Relaxed structures: InAl7N8

Biaxial strain was applied to InAl7N8 in the (001) plane. Positive strain is tensile. The atoms and the rest of the lattice relaxed, so that the only stress is the imposed one.

InAl7N8 (P4/mmm), +1% biaxial strain in the (001) plane, relaxed in PBEsol (VASP):
{"group": "P4/mmm", "cell": {"a": 2.971, "c": 16.439}, "sites": [["Al", "1a", 0, 0, 0], ["Al", "2g", 0, 0, 0.2395], ["Al", "2h", 0.5, 0.5, 0.1199], ["Al", "2h", 0.5, 0.5, 0.3604], ["In", "1b", 0, 0, 0.5], ["N", "1c", 0.5, 0.5, 0], ["N", "1d", 0.5, 0.5, 0.5], ["N", "2g", 0, 0, 0.1198], ["N", "2g", 0, 0, 0.3595], ["N", "2h", 0.5, 0.5, 0.2399]]}

InAl7N8 (P4/mmm), +2% biaxial strain in the (001) plane, relaxed in PBEsol (VASP):
{"group": "P4/mmm", "cell": {"a": 3.0, "c": 16.319}, "sites": [["Al", "1a", 0, 0, 0], ["Al", "2g", 0, 0, 0.2398], ["Al", "2h", 0.5, 0.5, 0.1201], ["Al", "2h", 0.5, 0.5, 0.3611], ["In", "1b", 0, 0, 0.5], ["N", "1c", 0.5, 0.5, 0], ["N", "1d", 0.5, 0.5, 0.5], ["N", "2g", 0, 0, 0.12], ["N", "2g", 0, 0, 0.3598], ["N", "2h", 0.5, 0.5, 0.2403]]}

InAl7N8 (P4/mmm), +3% biaxial strain in the (001) plane, relaxed in PBEsol (VASP):
{"group": "P4/mmm", "cell": {"a": 3.03, "c": 16.205}, "sites": [["Al", "1a", 0, 0, 0], ["Al", "2g", 0, 0, 0.24], ["Al", "2h", 0.5, 0.5, 0.1203], ["Al", "2h", 0.5, 0.5, 0.3617], ["In", "1b", 0, 0, 0.5], ["N", "1c", 0.5, 0.5, 0], ["N", "1d", 0.5, 0.5, 0.5], ["N", "2g", 0, 0, 0.1201], ["N", "2g", 0, 0, 0.3602], ["N", "2h", 0.5, 0.5, 0.2406]]}

InAl7N8 (P4/mmm), +3% biaxial strain in the (001) plane, other dimensions held, relaxed in PBEsol (VASP):
{"group": "P4/mmm", "cell": {"a": 3.03, "c": 16.566}, "sites": [["Al", "1a", 0, 0, 0], ["Al", "2g", 0, 0, 0.2388], ["Al", "2h", 0.5, 0.5, 0.1196], ["Al", "2h", 0.5, 0.5, 0.3593], ["In", "1b", 0, 0, 0.5], ["N", "1c", 0.5, 0.5, 0], ["N", "1d", 0.5, 0.5, 0.5], ["N", "2g", 0, 0, 0.1195], ["N", "2g", 0, 0, 0.3586], ["N", "2h", 0.5, 0.5, 0.2392]]}
